Relaxed structures: YZn2Al

In YZn2Al, every Al atom was replaced by Ga, In or Tl. Each began in the structure of YZn2Al, and the atoms and the lattice relaxed within its symmetry.

YZn2Al (Cmcm), relaxed in PBEsol (VASP):
{"group": "Cmcm", "cell": {"a": 4.387, "b": 10.249, "c": 6.437}, "sites": [["Al", "4c", 0, 0.1987, 0.25], ["Y", "4c", 0, 0.0952, 0.75], ["Zn", "8f", 0, 0.3823, 0.5558]]}

YZn2Ga (Cmcm), relaxed in PBEsol (VASP):
{"group": "Cmcm", "cell": {"a": 4.328, "b": 10.095, "c": 6.485}, "sites": [["Ga", "4c", 0, 0.2008, 0.25], ["Y", "4c", 0, 0.0938, 0.75], ["Zn", "8f", 0, 0.3812, 0.5566]]}

YZn2In (Cmcm), relaxed in PBEsol (VASP):
{"group": "Cmcm", "cell": {"a": 4.52, "b": 10.587, "c": 6.556}, "sites": [["In", "4c", 0, 0.201, 0.25], ["Y", "4c", 0, 0.0932, 0.75], ["Zn", "8f", 0, 0.3891, 0.5556]]}

YZn2Tl (Cmcm), relaxed in PBEsol (VASP):
{"group": "Cmcm", "cell": {"a": 4.54, "b": 10.649, "c": 6.62}, "sites": [["Tl", "4c", 0, 0.2045, 0.25], ["Y", "4c", 0, 0.0907, 0.75], ["Zn", "8f", 0, 0.3914, 0.5567]]}

YZn2In (Cmcm), held on the lattice of YZn2Al, relaxed in r2SCAN (VASP):
{"group": "Cmcm", "cell": {"a": 4.408, "b": 10.327, "c": 6.5}, "sites": [["In", "4c", 0, 0.2019, 0.25], ["Y", "4c", 0, 0.0925, 0.75], ["Zn", "8f", 0, 0.3886, 0.5564]]}

YZn2In (Cmcm), held on the lattice of YZn2Al, relaxed in PBEsol (VASP):
{"group": "Cmcm", "cell": {"a": 4.387, "b": 10.249, "c": 6.437}, "sites": [["In", "4c", 0, 0.2016, 0.25], ["Y", "4c", 0, 0.0928, 0.75], ["Zn", "8f", 0, 0.3883, 0.5556]]}
